Relaxed structures: CoNi3Si8

In CoNi3Si8, every Ni atom was replaced by Zr or Pd. Each began in the structure of CoNi3Si8, and the atoms and the lattice relaxed within its symmetry.

CoPd3Si8 (Cmmm), held on the lattice of CoNi3Si8, relaxed in PBE (VASP):
{"group": "Cmmm", "cell": {"a": 7.652, "b": 10.774, "c": 3.833}, "sites": [["Co", "2a", 0, 0, 0], ["Pd", "2b", 0, 0.5, 0], ["Pd", "4f", 0.25, 0.25, 0.5], ["Si", "4j", 0, 0.1147, 0.5], ["Si", "4j", 0, 0.3745, 0.5], ["Si", "8p", 0.2362, 0.12, 0]]}
